Relaxed structures: WSSe

Sheets with different numbers of (001) layers were taken from layered WSSe, stacked as in the bulk. Indices refer to the conventional cell of the ordered crystal (Pm). On the hexagonal axes of the simpler crystal in which S and Se aren't told apart, (001) is of the type {0001}. Each sheet stands free in vacuum, and its atoms and in-plane lattice relaxed.

WSSe (Pm), relaxed in PBE+D3(BJ):
{"group": "Pm", "cell": {"a": 5.567, "b": 3.216, "c": 12.495, "beta": 90.0}, "sites": [["S", "1a", 0.3324, 0, 0.1225], ["S", "1a", 0.3324, 0, 0.3727], ["S", "1a", 0.6667, 0, 0.8803], ["S", "1b", 0.1674, 0.5, 0.8807], ["Se", "1a", 0.6664, 0, 0.6198], ["Se", "1b", 0.1676, 0.5, 0.6194], ["Se", "1b", 0.8336, 0.5, 0.3833], ["Se", "1b", 0.8336, 0.5, 0.1116], ["W", "1a", 0.3332, 0, 0.7573], ["W", "1a", 0.6606, 0, 0.2476], ["W", "1b", 0.172, 0.5, 0.2476], ["W", "1b", 0.8341, 0.5, 0.7571]]}

A sheet of WSSe (Pm), 1 layer, relaxed in PBE+D3(BJ):
6
Lattice="5.5795 0 0 0 3.2211 0 0 0 16.2649" pbc="T T F"
S 3.722 0 6.501
S 0.932 1.611 6.501
W 1.862 0 8.044
W 4.652 1.611 8.044
Se 3.722 0 9.763
Se 0.932 1.611 9.763

A sheet of WSSe (Pm), 2 layers, relaxed in PBE+D3(BJ):
12
Lattice="5.571 0 0 0 3.2187 0 0 0 22.6099" pbc="T T F"
S 3.717 0 6.494
S 0.929 1.609 6.492
W 1.857 0 8.035
W 4.645 1.609 8.038
Se 3.712 0 9.753
Se 0.934 1.609 9.756
Se 4.643 1.609 12.722
S 1.853 0 12.856
W 3.682 0 14.42
W 0.957 1.609 14.419
S 1.851 0 15.98
Se 4.645 1.609 16.122

A sheet of WSSe (Pm), 3 layers, relaxed in PBE+D3(BJ):
18
Lattice="5.5709 0 0 0 3.2177 0 0 0 28.7604" pbc="T T F"
S 3.717 0 6.49
S 0.929 1.609 6.488
W 1.858 0 8.031
W 4.646 1.609 8.035
Se 3.712 0 9.75
Se 0.934 1.609 9.753
Se 4.645 1.609 12.715
S 1.852 0 12.849
W 3.681 0 14.412
W 0.959 1.609 14.412
S 1.852 0 15.974
Se 4.645 1.609 16.108
S 3.712 0 19.01
S 0.932 1.609 19.007
W 4.644 1.609 20.55
W 1.857 0 20.551
Se 3.716 0 22.269
Se 0.929 1.609 22.27

A sheet of WSSe (Pm), 4 layers, relaxed in PBE+D3(BJ):
24
Lattice="5.5683 0 0 0 3.2171 0 0 0 35.1054" pbc="T T F"
S 3.716 0 6.445
S 0.93 1.609 6.443
W 1.857 0 7.987
W 4.644 1.609 7.99
Se 3.711 0 9.705
Se 0.934 1.609 9.708
Se 4.643 1.609 12.692
S 1.851 0 12.825
W 3.679 0 14.389
W 0.958 1.609 14.389
S 1.851 0 15.952
Se 4.643 1.609 16.086
S 3.712 0 19.022
S 0.931 1.609 19.018
W 1.855 0 20.562
W 4.643 1.609 20.563
Se 3.71 0 22.278
Se 0.933 1.609 22.283
Se 4.641 1.609 25.265
S 1.85 0 25.399
W 3.679 0 26.964
W 0.956 1.609 26.963
S 1.849 0 28.525
Se 4.642 1.609 28.666
